Relaxed structures: WMo2CrN4

In WMo2CrN4, one N atom in 16 (next to 3 Mo and 3 W) was replaced by C, O or P. All runs used one cell of 32 atoms, in which the atoms and the lattice relaxed.

WMo2CrN4 (P-6m2), relaxed in N12 (VASP):
{"group": "P-6m2", "cell": {"a": 2.791, "c": 11.077}, "sites": [["Cr", "1a", 0, 0, 0], ["Mo", "2g", 0, 0, 0.2396], ["N", "2h", "1/3", "2/3", 0.1134], ["N", "2i", "2/3", "1/3", 0.3785], ["W", "1b", 0, 0, 0.5]]}

WMo2CrN4 (P-6m2), relaxed in r2SCAN+rVV10 (our DFT code):
{"group": "P-6m2", "cell": {"a": 2.8, "c": 11.191}, "sites": [["Cr", "1a", 0, 0, 0], ["Mo", "2g", 0, 0, 0.2399], ["N", "2h", "1/3", "2/3", 0.1118], ["N", "2i", "2/3", "1/3", 0.3793], ["W", "1b", 0, 0, 0.5]]}

WMo2CrN4 (P-6m2), relaxed in HSE06 (our DFT code):
{"group": "P-6m2", "cell": {"a": 2.788, "c": 11.117}, "sites": [["Cr", "1a", 0, 0, 0], ["Mo", "2g", 0, 0, 0.2393], ["N", "2h", "1/3", "2/3", 0.1113], ["N", "2i", "2/3", "1/3", 0.3793], ["W", "1b", 0, 0, 0.5]]}

C substituting for N (next to 3 Mo and 3 W) in WMo2CrN4 (P-6m2), 1 in 16, relaxed in r2SCAN (our DFT code):
{"group": "P3m1", "cell": {"a": 5.628, "c": 11.168}, "sites": [["C", "1a", 0, 0, 0.3758], ["Cr", "1c", "2/3", "1/3", 0.0003], ["Cr", "3d", 0.1671, 0.3341, 0.0005], ["Mo", "1c", "2/3", "1/3", 0.24], ["Mo", "1c", "2/3", "1/3", 0.7595], ["Mo", "3d", 0.1634, 0.3268, 0.2417], ["Mo", "3d", 0.1662, 0.3325, 0.7601], ["N", "1a", 0, 0, 0.6204], ["N", "1b", "1/3", "2/3", 0.11], ["N", "1b", "1/3", "2/3", 0.8872], ["N", "3d", 0.0004, 0.5002, 0.3789], ["N", "3d", 0.333, 0.1665, 0.8883], ["N", "3d", 0.3333, 0.1666, 0.1125], ["N", "3d", 0.5011, 0.0022, 0.6209], ["W", "1c", "2/3", "1/3", 0.4996], ["W", "3d", 0.1664, 0.3327, 0.4994]]}

C substituting for N (next to 3 Mo and 3 W) in WMo2CrN4 (P-6m2), 1 in 16, relaxed in PBEsol (our DFT code):
{"group": "P3m1", "cell": {"a": 5.601, "c": 11.091}, "sites": [["C", "1a", 0, 0, 0.3746], ["Cr", "1c", "2/3", "1/3", 0.0003], ["Cr", "3d", 0.167, 0.334, 0.0005], ["Mo", "1c", "2/3", "1/3", 0.2405], ["Mo", "1c", "2/3", "1/3", 0.7593], ["Mo", "3d", 0.1652, 0.3303, 0.2417], ["Mo", "3d", 0.1666, 0.3332, 0.7597], ["N", "1a", 0, 0, 0.6219], ["N", "1b", "1/3", "2/3", 0.1098], ["N", "1b", "1/3", "2/3", 0.8866], ["N", "3d", 0.0005, 0.5002, 0.3776], ["N", "3d", 0.3333, 0.1666, 0.8877], ["N", "3d", 0.3335, 0.1668, 0.1131], ["N", "3d", 0.501, 0.002, 0.6224], ["W", "1c", "2/3", "1/3", 0.4997], ["W", "3d", 0.1664, 0.3328, 0.4996]]}

C substituting for N (next to 3 Mo and 3 W) in WMo2CrN4 (P-6m2), 1 in 16, relaxed in N12 (VASP):
{"group": "P3m1", "cell": {"a": 5.595, "c": 11.044}, "sites": [["C", "1a", 0, 0, 0.3745], ["Cr", "1c", "2/3", "1/3", 0.0003], ["Cr", "3d", 0.1671, 0.3341, 0.0007], ["Mo", "1c", "2/3", "1/3", 0.2401], ["Mo", "1c", "2/3", "1/3", 0.7597], ["Mo", "3d", 0.1646, 0.3292, 0.2414], ["Mo", "3d", 0.1666, 0.3332, 0.7603], ["N", "1a", 0, 0, 0.6215], ["N", "1b", "1/3", "2/3", 0.1112], ["N", "1b", "1/3", "2/3", 0.8865], ["N", "3d", 0.0004, 0.5002, 0.3779], ["N", "3d", 0.3331, 0.1665, 0.8869], ["N", "3d", 0.3334, 0.1667, 0.1138], ["N", "3d", 0.5011, 0.0021, 0.6218], ["W", "1c", "2/3", "1/3", 0.4995], ["W", "3d", 0.1664, 0.3328, 0.4994]]}

C substituting for N (next to 3 Mo and 3 W) in WMo2CrN4 (P-6m2), 1 in 16, relaxed in r2SCAN+rVV10 (our DFT code):
{"group": "P3m1", "cell": {"a": 5.615, "c": 11.153}, "sites": [["C", "1a", 0, 0, 0.3757], ["Cr", "1c", "2/3", "1/3", 0.0003], ["Cr", "3d", 0.167, 0.334, 0.0005], ["Mo", "1c", "2/3", "1/3", 0.2401], ["Mo", "1c", "2/3", "1/3", 0.7594], ["Mo", "3d", 0.1639, 0.3278, 0.2418], ["Mo", "3d", 0.1663, 0.3326, 0.7599], ["N", "1a", 0, 0, 0.6206], ["N", "1b", "1/3", "2/3", 0.1099], ["N", "1b", "1/3", "2/3", 0.8873], ["N", "3d", 0.0004, 0.5002, 0.3787], ["N", "3d", 0.3331, 0.1665, 0.8884], ["N", "3d", 0.3333, 0.1666, 0.1124], ["N", "3d", 0.5011, 0.0021, 0.6211], ["W", "1c", "2/3", "1/3", 0.4996], ["W", "3d", 0.1664, 0.3327, 0.4994]]}

C substituting for N (next to 3 Mo and 3 W) in WMo2CrN4 (P-6m2), 1 in 16, relaxed in HSE06 (our DFT code) (doubtful: the cells may differ in a second way, such as a distortion that only some of them made, so their differences needn't come from the stated change):
{"group": "P3m1", "cell": {"a": 5.6, "c": 11.076}, "sites": [["C", "1a", 0, 0, 0.3762], ["Cr", "1c", "2/3", "1/3", 0.0004], ["Cr", "3d", 0.1717, 0.3433, 0.0004], ["Mo", "1c", "2/3", "1/3", 0.2384], ["Mo", "1c", "2/3", "1/3", 0.7609], ["Mo", "3d", 0.1616, 0.3233, 0.2411], ["Mo", "3d", 0.1629, 0.3258, 0.7604], ["N", "1a", 0, 0, 0.6205], ["N", "1b", "1/3", "2/3", 0.1097], ["N", "1b", "1/3", "2/3", 0.8874], ["N", "3d", 0.0003, 0.5001, 0.3788], ["N", "3d", 0.3315, 0.1658, 0.1121], ["N", "3d", 0.3316, 0.1658, 0.8889], ["N", "3d", 0.5012, 0.0024, 0.6212], ["W", "1c", "2/3", "1/3", 0.4997], ["W", "3d", 0.1668, 0.3337, 0.4995]]}

O substituting for N (next to 3 Mo and 3 W) in WMo2CrN4 (P-6m2), 1 in 16, relaxed in r2SCAN (our DFT code):
{"group": "P3m1", "cell": {"a": 5.611, "c": 11.273}, "sites": [["Cr", "1c", "2/3", "1/3", 0.0001], ["Cr", "3d", 0.1656, 0.3312, 0.9982], ["Mo", "1c", "2/3", "1/3", 0.2396], ["Mo", "1c", "2/3", "1/3", 0.7621], ["Mo", "3d", 0.1666, 0.3331, 0.7606], ["Mo", "3d", 0.1701, 0.3403, 0.2346], ["N", "1a", 0, 0, 0.6208], ["N", "1b", "1/3", "2/3", 0.1133], ["N", "1b", "1/3", "2/3", 0.8884], ["N", "3d", 0.0012, 0.5006, 0.3809], ["N", "3d", 0.0015, 0.5008, 0.6214], ["N", "3d", 0.3334, 0.1667, 0.1109], ["N", "3d", 0.3339, 0.1669, 0.8876], ["O", "1a", 0, 0, 0.3858], ["W", "1c", "2/3", "1/3", 0.5005], ["W", "3d", 0.1686, 0.3372, 0.5024]]}

O substituting for N (next to 3 Mo and 3 W) in WMo2CrN4 (P-6m2), 1 in 16, relaxed in PBEsol (our DFT code):
{"group": "P3m1", "cell": {"a": 5.586, "c": 11.178}, "sites": [["Cr", "1c", "2/3", "1/3", 0.0001], ["Cr", "3d", 0.1658, 0.3315, 0.9983], ["Mo", "1c", "2/3", "1/3", 0.2404], ["Mo", "1c", "2/3", "1/3", 0.7614], ["Mo", "3d", 0.1666, 0.3331, 0.76], ["Mo", "3d", 0.17, 0.34, 0.2354], ["N", "1a", 0, 0, 0.6225], ["N", "1b", "1/3", "2/3", 0.1142], ["N", "1b", "1/3", "2/3", 0.8878], ["N", "3d", 0.001, 0.5005, 0.3788], ["N", "3d", 0.0015, 0.5007, 0.6231], ["N", "3d", 0.3331, 0.1665, 0.1117], ["N", "3d", 0.3337, 0.1668, 0.887], ["O", "1a", 0, 0, 0.3838], ["W", "1c", "2/3", "1/3", 0.5006], ["W", "3d", 0.1686, 0.3372, 0.5022]]}

O substituting for N (next to 3 Mo and 3 W) in WMo2CrN4 (P-6m2), 1 in 16, relaxed in N12 (VASP):
{"group": "P3m1", "cell": {"a": 5.581, "c": 11.143}, "sites": [["Cr", "1c", "2/3", "1/3", 0], ["Cr", "3d", 0.1658, 0.3316, 0.9979], ["Mo", "1c", "2/3", "1/3", 0.2394], ["Mo", "1c", "2/3", "1/3", 0.7622], ["Mo", "3d", 0.1664, 0.3329, 0.7605], ["Mo", "3d", 0.17, 0.3401, 0.2348], ["N", "1a", 0, 0, 0.6219], ["N", "1b", "1/3", "2/3", 0.1142], ["N", "1b", "1/3", "2/3", 0.8866], ["N", "3d", 0.0013, 0.5007, 0.3797], ["N", "3d", 0.0015, 0.5008, 0.6229], ["N", "3d", 0.3332, 0.1666, 0.1125], ["N", "3d", 0.3337, 0.1668, 0.8864], ["O", "1a", 0, 0, 0.3835], ["W", "1c", "2/3", "1/3", 0.5008], ["W", "3d", 0.1687, 0.3375, 0.5024]]}

O substituting for N (next to 3 Mo and 3 W) in WMo2CrN4 (P-6m2), 1 in 16, relaxed in r2SCAN+rVV10 (our DFT code):
{"group": "P3m1", "cell": {"a": 5.598, "c": 11.253}, "sites": [["Cr", "1c", "2/3", "1/3", 0], ["Cr", "3d", 0.1656, 0.3312, 0.9983], ["Mo", "1c", "2/3", "1/3", 0.2398], ["Mo", "1c", "2/3", "1/3", 0.7618], ["Mo", "3d", 0.1665, 0.3331, 0.7604], ["Mo", "3d", 0.17, 0.34, 0.235], ["N", "1a", 0, 0, 0.6211], ["N", "1b", "1/3", "2/3", 0.1131], ["N", "1b", "1/3", "2/3", 0.8885], ["N", "3d", 0.0012, 0.5006, 0.3805], ["N", "3d", 0.0014, 0.5007, 0.6217], ["N", "3d", 0.3334, 0.1667, 0.1108], ["N", "3d", 0.3337, 0.1669, 0.8877], ["O", "1a", 0, 0, 0.3851], ["W", "1c", "2/3", "1/3", 0.5005], ["W", "3d", 0.1686, 0.3372, 0.5023]]}

O substituting for N (next to 3 Mo and 3 W) in WMo2CrN4 (P-6m2), 1 in 16, relaxed in HSE06 (our DFT code) (doubtful: the cells may differ in a second way, such as a distortion that only some of them made, so their differences needn't come from the stated change):
{"group": "P3m1", "cell": {"a": 5.589, "c": 11.179}, "sites": [["Cr", "1c", "2/3", "1/3", 0.9994], ["Cr", "3d", 0.1621, 0.3241, 0.9988], ["Mo", "1c", "2/3", "1/3", 0.2382], ["Mo", "1c", "2/3", "1/3", 0.7618], ["Mo", "3d", 0.1655, 0.3309, 0.7624], ["Mo", "3d", 0.1712, 0.3424, 0.2342], ["N", "1a", 0, 0, 0.6198], ["N", "1b", "1/3", "2/3", 0.1131], ["N", "1b", "1/3", "2/3", 0.8855], ["N", "3d", 0.0019, 0.5009, 0.6211], ["N", "3d", 0.0021, 0.5011, 0.3811], ["N", "3d", 0.3368, 0.1684, 0.8879], ["N", "3d", 0.3373, 0.1686, 0.1108], ["O", "1a", 0, 0, 0.3861], ["W", "1c", "2/3", "1/3", 0.5001], ["W", "3d", 0.1685, 0.3369, 0.5025]]}

P substituting for N (next to 3 Mo and 3 W) in WMo2CrN4 (P-6m2), 1 in 16, relaxed in r2SCAN (our DFT code):
{"group": "P3m1", "cell": {"a": 5.677, "c": 11.313}, "sites": [["Cr", "1c", "2/3", "1/3", 0.0006], ["Cr", "3d", 0.166, 0.3319, 0.996], ["Mo", "1c", "2/3", "1/3", 0.2414], ["Mo", "1c", "2/3", "1/3", 0.762], ["Mo", "3d", 0.163, 0.326, 0.7606], ["Mo", "3d", 0.1755, 0.351, 0.2309], ["N", "1a", 0, 0, 0.6234], ["N", "1b", "1/3", "2/3", 0.0975], ["N", "1b", "1/3", "2/3", 0.8809], ["N", "3d", 0.0015, 0.5007, 0.3857], ["N", "3d", 0.3336, 0.1668, 0.889], ["N", "3d", 0.3353, 0.1676, 0.1124], ["N", "3d", 0.5026, 0.0052, 0.6269], ["P", "1a", 0, 0, 0.3663], ["W", "1c", "2/3", "1/3", 0.5035], ["W", "3d", 0.1707, 0.3414, 0.5067]]}

P substituting for N (next to 3 Mo and 3 W) in WMo2CrN4 (P-6m2), 1 in 16, relaxed in PBEsol (our DFT code):
{"group": "P3m1", "cell": {"a": 5.647, "c": 11.236}, "sites": [["Cr", "1c", "2/3", "1/3", 0.0001], ["Cr", "3d", 0.1659, 0.3318, 0.9964], ["Mo", "1c", "2/3", "1/3", 0.2411], ["Mo", "1c", "2/3", "1/3", 0.7616], ["Mo", "3d", 0.1654, 0.3307, 0.7604], ["Mo", "3d", 0.1754, 0.3509, 0.2315], ["N", "1a", 0, 0, 0.6252], ["N", "1b", "1/3", "2/3", 0.0987], ["N", "1b", "1/3", "2/3", 0.8824], ["N", "3d", 0.0019, 0.501, 0.3832], ["N", "3d", 0.3334, 0.1667, 0.888], ["N", "3d", 0.3357, 0.1679, 0.1125], ["N", "3d", 0.5028, 0.0057, 0.6281], ["P", "1a", 0, 0, 0.3666], ["W", "1c", "2/3", "1/3", 0.5027], ["W", "3d", 0.171, 0.3421, 0.5071]]}

P substituting for N (next to 3 Mo and 3 W) in WMo2CrN4 (P-6m2), 1 in 16, relaxed in N12 (VASP):
{"group": "P3m1", "cell": {"a": 5.641, "c": 11.202}, "sites": [["Cr", "1c", "2/3", "1/3", 0], ["Cr", "3d", 0.166, 0.3321, 0.9961], ["Mo", "1c", "2/3", "1/3", 0.2405], ["Mo", "1c", "2/3", "1/3", 0.7624], ["Mo", "3d", 0.1653, 0.3305, 0.7609], ["Mo", "3d", 0.175, 0.3501, 0.2306], ["N", "1a", 0, 0, 0.6252], ["N", "1b", "1/3", "2/3", 0.0997], ["N", "1b", "1/3", "2/3", 0.8823], ["N", "3d", 0.0017, 0.5008, 0.3839], ["N", "3d", 0.3335, 0.1667, 0.8871], ["N", "3d", 0.3355, 0.1678, 0.1129], ["N", "3d", 0.5028, 0.0056, 0.628], ["P", "1a", 0, 0, 0.367], ["W", "1c", "2/3", "1/3", 0.5029], ["W", "3d", 0.1713, 0.3425, 0.5072]]}

P substituting for N (next to 3 Mo and 3 W) in WMo2CrN4 (P-6m2), 1 in 16, relaxed in r2SCAN+rVV10 (our DFT code):
{"group": "P3m1", "cell": {"a": 5.664, "c": 11.297}, "sites": [["Cr", "1c", "2/3", "1/3", 0.0005], ["Cr", "3d", 0.1659, 0.3318, 0.9961], ["Mo", "1c", "2/3", "1/3", 0.2415], ["Mo", "1c", "2/3", "1/3", 0.7618], ["Mo", "3d", 0.1635, 0.3269, 0.7605], ["Mo", "3d", 0.1755, 0.3511, 0.2312], ["N", "1a", 0, 0, 0.6236], ["N", "1b", "1/3", "2/3", 0.0976], ["N", "1b", "1/3", "2/3", 0.8813], ["N", "3d", 0.0016, 0.5008, 0.3852], ["N", "3d", 0.3337, 0.1668, 0.889], ["N", "3d", 0.3352, 0.1676, 0.1123], ["N", "3d", 0.5026, 0.0052, 0.627], ["P", "1a", 0, 0, 0.3663], ["W", "1c", "2/3", "1/3", 0.5033], ["W", "3d", 0.1707, 0.3413, 0.5067]]}

P substituting for N (next to 3 Mo and 3 W) in WMo2CrN4 (P-6m2), 1 in 16, relaxed in HSE06 (our DFT code) (doubtful: the cells may differ in a second way, such as a distortion that only some of them made, so their differences needn't come from the stated change):
{"group": "P3m1", "cell": {"a": 5.649, "c": 11.227}, "sites": [["Cr", "1c", "2/3", "1/3", 0.0013], ["Cr", "3d", 0.1707, 0.3414, 0.9957], ["Mo", "1c", "2/3", "1/3", 0.2401], ["Mo", "1c", "2/3", "1/3", 0.7631], ["Mo", "3d", 0.1615, 0.3229, 0.761], ["Mo", "3d", 0.1752, 0.3503, 0.2292], ["N", "1a", 0, 0, 0.6244], ["N", "1b", "1/3", "2/3", 0.0975], ["N", "1b", "1/3", "2/3", 0.8843], ["N", "3d", 0.0017, 0.5008, 0.386], ["N", "3d", 0.3323, 0.1661, 0.8889], ["N", "3d", 0.3325, 0.1663, 0.112], ["N", "3d", 0.5029, 0.0058, 0.6267], ["P", "1a", 0, 0, 0.3666], ["W", "1c", "2/3", "1/3", 0.5035], ["W", "3d", 0.1709, 0.3418, 0.5071]]}
